Orthorhombic Hf3CrMn2Si6 from first principles

The starting structure is that of ZrMnSi2 (Immm), with the Mn on one of its sites replaced by Cr, and Zr replaced by Hf.

Method
VASP relaxed the atoms and the lattice in PBE, with PBE PAW potentials (Si, Cr_pv, Mn_pv, Hf_pv), a 520 eV cutoff, Gaussian smearing of 0.1 eV and 5×5×5 k-points along the computed cell's own vectors. The spins are collinear and spin–orbit coupling is left out, so no moment has an orbital part. An atom's moment is the part within a sphere round it, so the atoms' moments needn't add up to the cell's. In a test, such moments on V to Ni lay typically 0.2 to 0.4 μB from measured ordered moments. In a test, a search of spin orders like the one below ended with antiparallel spins for three in four known antiferromagnets, and with parallel ones for seven in eight ferromagnets.

Computing times, on virtual CPUs of a shared Intel Xeon server
Method | k-points | Work | Runs | Total CPU time
PBE (VASP) | 5×5×5 | 1 cell of 24 atoms, relaxed | 6 | 7.4 h
A total includes any relaxation, mostly from another method's geometry, and further runs for band edges, spin states, other properties or references, whose cells and meshes can differ.

The PBE formation energy is against the pure elements, each relaxed by the same method, and has no fitted corrections. In a test on known compounds, such values lay typically 0.05 eV per atom from measured enthalpies, and over 0.18 in one case of ten. It doesn't show whether the crystal is stable against other compounds.

Structure
The crystal is orthorhombic (Immm). Its 24-atom cell in POSCAR format:
Hf3CrMn2Si6
1.0
-5.098 0 0
0 7.9215 0
2.549 -3.9607 -8.5919
Si Cr Mn Hf
12 2 4 6
Direct
0.2439 0 0
0.7561 0 0
0.7572 0.5 0
0.2428 0.5 0
0.7982 0.7982 0.5964
0.2018 0.2018 0.4036
0.211 0.711 0.4221
0.789 0.289 0.5779
0.6376 0.9879 0.2752
0.3624 0.0121 0.7248
0.3624 0.7126 0.7248
0.6376 0.2874 0.2752
0.5 0.2501 0
0.5 0.7499 0
0 0 0.5
0.5 0 0.5
0 0.5 0.5
0.5 0.5 0.5
0.9056 0.164 0.8111
0.0944 0.836 0.1889
0.0944 0.3528 0.1889
0.9056 0.6472 0.8111
0.359 0.359 0.7181
0.641 0.641 0.2819

Spin moments in μB, in the same order of atoms:
PBE: 0.00 0.00 0.00 0.00 0.00 0.00 0.00 0.00 −0.02 −0.02 0.02 0.02 0.00 0.00 1.47 1.47 −1.47 −1.47 −0.03 −0.03 0.03 0.03 0.00 0.00

Results
Property | Method and value
Net spin moment of the 24-atom cell | PBE gives 0.00 μB
Formation energy | PBE gives −0.637 eV/atom
Volume | PBE gives 14.46 Å³ per atom

In PBE the state given has antiparallel spins that cancel, and no gap or one of under 0.1 eV. Its spins started with sizes of 4 μB on Mn. The crystal was first relaxed from a start with parallel spins, and two other patterns of signs were then tried at that geometry. The lower lay 1 meV per atom of Mn below the first state, so it was relaxed in its turn and is the one given. The first had parallel spins, with a net moment of 5.68 μB for this cell. So small a difference leaves the true order open. The relaxation kept the symmetry of the atoms and their starting spins. Any distortions of under 0.02 Å were then averaged out.